Crystal record: BaCuAlSi2 (I-4m2)

The starting structure is a calculated one from the Alexandria database (agm005018635).

Structure relaxed by r2SCAN in our DFT code. Relaxed separately: PBEsol (our DFT code) and the machine-learned potential PET-MAD-S 1.6.

Computing times, on virtual CPUs of a shared AMD EPYC server
Method | k-points | One run
r2SCAN (our DFT code) | 9×9×9 | 50 s on 1 CPU
r2SCAN (VASP) | 9×9×9 | not given
PBEsol (our DFT code) | 9×9×9 | 34 s on 1 CPU
r2SCAN+rVV10 (our DFT code) | 9×9×9 | 63 s on 2 CPUs
r2SCAN-L (VASP) | 9×9×9 | not given
HSE06 (our DFT code) | 9×9×9 | 61 s on 6 CPUs
PET-MAD-S 1.6 | n/a | under 1 s on 1 CPU
One run is the wall time to compute the 5-atom cell from scratch, at fixed geometry with those k-points, plus any analysis of its bands, orbitals and charges, which differs between methods.

The density of states is a broadened average over interpolated bands, and can be 20% or more from the value at the Fermi level itself.

The crystal is tetragonal (I-4m2). Its primitive cell in POSCAR format:
BaCuAlSi2
1.0
0 -4.3908 0
-4.3908 0 0
2.1954 -2.1954 -5.1483
Al Si Cu Ba
1 2 1 1
Direct
0.75 0.75 0.5
0.378 0.622 0.244
0.622 0.378 0.756
0.25 0.25 0.5
0 0 0

At 0 K, PET-MAD-S 1.6 finds no imaginary vibration in a supercell of 40 atoms.

Property | Method and value
Formation energy (eV/atom) | r2SCAN gives −0.318, PBEsol gives −0.347, PET-MAD-S 1.6 gives −0.344
Volume per atom (Å³) | r2SCAN gives 19.85, PBEsol gives 19.21, PET-MAD-S 1.6 gives 19.81
Bulk modulus (GPa) | PBEsol gives 79, PET-MAD-S 1.6 gives 71
Density of states at E_F (states/eV per atom) | r2SCAN gives 0.21, PBEsol gives 0.25

It has no band gap in r2SCAN. It has none in HSE06 either.